Relaxed structures: HfSbTe

Films of HfSbTe with (100) faces were cut to different thicknesses. Each has the bulk's composition, and bare surfaces. Indices refer to the conventional cell of the ordered crystal (Immm). The in-plane lattice was held at the bulk's, and all atoms relaxed.

HfSbTe (Immm), relaxed in PBEsol:
{"group": "Immm", "cell": {"a": 3.837, "b": 5.728, "c": 13.363}, "sites": [["Hf", "4i", 0, 0, 0.3717], ["Sb", "4g", 0, 0.243, 0], ["Te", "4j", 0, 0.5, 0.2922]]}

The (100) surface of HfSbTe (Immm), 3.8 Å film, relaxed in r2SCAN:
12
Lattice="5.778 0 0 0 13.5309 0 0 0 14.9209" pbc="T T F"
Sb 1.421 6.765 5.995
Te 5.773 2.462 6.184
Te 5.773 11.069 6.184
Sb 4.333 6.765 6.479
Hf 2.743 1.973 7.314
Hf 2.743 11.558 7.314
Hf 0.146 4.793 7.607
Hf 0.146 8.738 7.607
Sb 4.334 0 8.442
Te 2.894 4.303 8.737
Te 2.894 9.228 8.737
Sb 1.468 0 8.926

The (100) surface of HfSbTe (Immm), 3.8 Å film, relaxed in PBEsol:
12
Lattice="5.728 0 0 0 13.3615 0 0 0 14.9209" pbc="T T F"
Sb 1.403 6.681 6.142
Te 5.709 2.383 6.245
Te 5.709 10.978 6.245
Sb 4.274 6.681 6.455
Hf 2.787 1.981 7.256
Hf 2.787 11.38 7.256
Hf 0.077 4.699 7.665
Hf 0.077 8.662 7.665
Sb 4.318 0 8.466
Te 2.883 4.297 8.676
Te 2.883 9.064 8.676
Sb 1.461 0 8.779

The (100) surface of HfSbTe (Immm), 5.8 Å film, relaxed in r2SCAN:
18
Lattice="5.778 0 0 0 13.5309 0 0 0 16.8399" pbc="T T F"
Te 0 2.617 6.071
Te 0 10.914 6.071
Hf 2.89 1.642 6.66
Hf 2.89 11.889 6.66
Sb 1.417 6.765 6.941
Sb 4.36 6.765 6.943
Sb 1.383 0 8.42
Sb 4.395 0 8.42
Te 2.889 3.767 8.42
Hf 0 4.526 8.42
Hf 0 9.005 8.42
Te 2.889 9.764 8.42
Sb 1.418 6.765 9.897
Sb 4.361 6.765 9.898
Hf 2.888 1.642 10.179
Hf 2.888 11.889 10.179
Te 0 2.617 10.769
Te 0 10.914 10.769

The (100) surface of HfSbTe (Immm), 5.8 Å film, relaxed in PBEsol:
18
Lattice="5.728 0 0 0 13.3615 0 0 0 16.8399" pbc="T T F"
Te 0 2.564 6.13
Te 0 10.798 6.13
Hf 2.864 1.639 6.681
Hf 2.864 11.722 6.681
Sb 1.415 6.681 6.943
Sb 4.312 6.681 6.944
Sb 1.365 0 8.42
Sb 4.363 0 8.42
Te 2.864 3.757 8.42
Hf 0 4.464 8.42
Hf 0 8.897 8.42
Te 2.864 9.604 8.42
Sb 1.416 6.681 9.896
Sb 4.313 6.681 9.897
Hf 2.864 1.639 10.159
Hf 2.864 11.722 10.159
Te 0 2.564 10.71
Te 0 10.798 10.71

The (100) surface of HfSbTe (Immm), 7.7 Å film, relaxed in r2SCAN:
24
Lattice="5.778 0 0 0 13.5309 0 0 0 18.7588" pbc="T T F"
Te 0.014 2.438 6.201
Te 0.014 11.093 6.201
Sb 1.387 6.765 6.289
Sb 4.248 6.765 6.691
Hf 2.811 1.625 6.927
Hf 2.811 11.905 6.927
Hf 0.054 4.805 8.081
Hf 0.054 8.726 8.081
Te 2.916 3.89 8.441
Te 2.916 9.641 8.441
Sb 4.338 0 8.721
Sb 1.403 0 8.816
Sb 1.486 6.765 9.943
Sb 4.329 6.765 10.038
Te 5.751 2.876 10.317
Te 5.751 10.655 10.317
Hf 2.835 1.961 10.678
Hf 2.835 11.57 10.678
Hf 0.078 5.14 11.832
Hf 0.078 8.391 11.832
Sb 4.419 0 12.068
Sb 1.502 0 12.47
Te 2.875 4.328 12.558
Te 2.875 9.203 12.558

The (100) surface of HfSbTe (Immm), 7.7 Å film, relaxed in PBEsol:
24
Lattice="5.728 0 0 0 13.3615 0 0 0 18.7588" pbc="T T F"
Te 5.724 2.345 6.316
Te 5.724 11.016 6.316
Sb 1.403 6.681 6.407
Sb 4.226 6.681 6.636
Hf 2.821 1.584 6.973
Hf 2.821 11.778 6.973
Hf 0.025 4.721 8.106
Hf 0.025 8.64 8.106
Te 2.878 3.866 8.445
Te 2.878 9.496 8.445
Sb 4.315 0 8.8
Sb 1.393 0 8.856
Sb 1.471 6.681 9.903
Sb 4.277 6.681 9.959
Te 5.714 2.815 10.314
Te 5.714 10.546 10.314
Hf 2.839 1.959 10.653
Hf 2.839 11.402 10.653
Hf 0.043 5.097 11.786
Hf 0.043 8.265 11.786
Sb 4.366 0 12.123
Sb 1.461 0 12.352
Te 2.868 4.336 12.442
Te 2.868 9.026 12.442

The (100) surface of HfSbTe (Immm), 9.6 Å film, relaxed in r2SCAN:
30
Lattice="5.778 0 0 0 13.5309 0 0 0 20.6778" pbc="T T F"
Te 0 2.67 6.068
Te 0 10.861 6.068
Sb 1.428 6.765 6.54
Sb 4.35 6.765 6.54
Hf 2.889 1.847 6.743
Hf 2.889 11.683 6.743
Hf 0 4.883 8.222
Hf 0 8.648 8.222
Sb 1.405 0 8.355
Sb 4.373 0 8.355
Te 2.889 3.94 8.476
Te 2.889 9.591 8.476
Hf 2.889 1.674 10.339
Te 0 2.807 10.339
Sb 1.419 6.765 10.339
Sb 4.359 6.765 10.339
Te 0 10.724 10.339
Hf 2.889 11.857 10.339
Te 2.889 3.94 12.201
Te 2.889 9.591 12.201
Sb 1.405 0 12.323
Sb 4.373 0 12.323
Hf 0 4.883 12.455
Hf 0 8.648 12.455
Hf 2.889 1.847 13.935
Hf 2.889 11.683 13.935
Sb 1.428 6.765 14.137
Sb 4.35 6.765 14.137
Te 0 2.67 14.61
Te 0 10.861 14.61

The (100) surface of HfSbTe (Immm), 9.6 Å film, relaxed in PBEsol:
30
Lattice="5.728 0 0 0 13.3615 0 0 0 20.6778" pbc="T T F"
Te 0 2.623 6.182
Te 0 10.739 6.182
Sb 1.43 6.681 6.576
Sb 4.297 6.681 6.576
Hf 2.864 1.832 6.786
Hf 2.864 11.53 6.786
Hf 0 4.829 8.269
Hf 0 8.533 8.269
Sb 1.389 0 8.396
Sb 4.34 0 8.396
Te 2.864 3.928 8.512
Te 2.864 9.433 8.512
Hf 2.864 1.667 10.339
Te 0 2.757 10.339
Sb 1.42 6.681 10.339
Sb 4.308 6.681 10.339
Te 0 10.604 10.339
Hf 2.864 11.695 10.339
Te 2.864 3.928 12.166
Te 2.864 9.433 12.166
Sb 1.388 0 12.282
Sb 4.339 0 12.281
Hf 0 4.829 12.409
Hf 0 8.533 12.409
Hf 2.864 1.832 13.891
Hf 2.864 11.53 13.891
Sb 1.431 6.681 14.102
Sb 4.298 6.681 14.102
Te 0 2.623 14.496
Te 0 10.739 14.496
